Y3Sc2InN6 (Pmm2)

The starting structure is that of ScN (Fm-3m), with 1/2 of the Sc replaced by Y and 1/6 of the Sc replaced by In in one ordered arrangement.

The geometry is from PBEsol (VASP, 520 eV cutoff) under symmetry constraints. Values from the machine-learned potential PET-OMAD-S follow a separate relaxation.

Computing times, on virtual CPUs of a shared server
Method | k-points | One run
PBEsol (VASP) | 8×6×3 | 1.8 min on 8 CPUs
PET-OMAD-S | n/a | under 1 s on 1 CPU
One run is the wall time to compute the 12-atom cell from scratch, at fixed geometry with those k-points, plus any analysis of its bands, orbitals and charges, which differs between methods.

Orthorhombic, Pmm2 (No. 25), with a = 3.328 Å, b = 4.736 Å, c = 9.913 Å
N 1b (0, 1/2, 0.330), 1b (0, 1/2, 0.657), 1c (1/2, 0, 0.834), 1b (0, 1/2, 0.011), 1c (1/2, 0, 0.164), 1c (1/2, 0, 0.498)
Sc 1d (1/2, 1/2, 0.498), 1d (1/2, 1/2, 0.169)
Y 1a (0, 0, 0.329), 1a (0, 0, 0.664), 1d (1/2, 1/2, 0.841)
In 1a (0, 0, 0.004)

Y has 6 N at 2.33 to 2.47 Å; Sc has 6 N at 2.28 to 2.37 Å; In has 6 N at 2.30 to 2.37 Å.

Property | Method and value
Formation energy (eV/atom) | PBEsol gives −1.562, PET-OMAD-S gives −1.559
Bulk modulus (GPa) | PET-OMAD-S gives 171

At 0 K, PET-OMAD-S finds it unstable, with imaginary vibration in a supercell of 48 atoms (down to 40i cm⁻¹).